Relaxed structures: YB2

In YB2, a fraction x of the Y atoms was replaced by Sc. Every composition used one cell of 12 atoms with 4 of these sites, and the atoms and the lattice relaxed.

Y3ScB8 (P6/mmm), relaxed in r2SCAN (VASP):
{"group": "P6/mmm", "cell": {"a": 6.528, "c": 3.791}, "sites": [["B", "2d", "1/3", "2/3", 0.5], ["B", "6m", 0.1626, 0.3252, 0.5], ["Sc", "1a", 0, 0, 0], ["Y", "3f", 0, 0.5, 0]]}

YScB4 (Pmmm), relaxed in r2SCAN (VASP):
{"group": "Pmmm", "cell": {"a": 3.221, "b": 3.71, "c": 5.601}, "sites": [["B", "2r", 0, 0.5, 0.3224], ["B", "2t", 0.5, 0.5, 0.1598], ["Sc", "1a", 0, 0, 0], ["Y", "1d", 0.5, 0, 0.5]]}

YSc3B8 (P6/mmm), relaxed in r2SCAN (VASP):
{"group": "P6/mmm", "cell": {"a": 6.373, "c": 3.629}, "sites": [["B", "2d", "1/3", "2/3", 0.5], ["B", "6m", 0.1706, 0.3412, 0.5], ["Sc", "3f", 0, 0.5, 0], ["Y", "1a", 0, 0, 0]]}
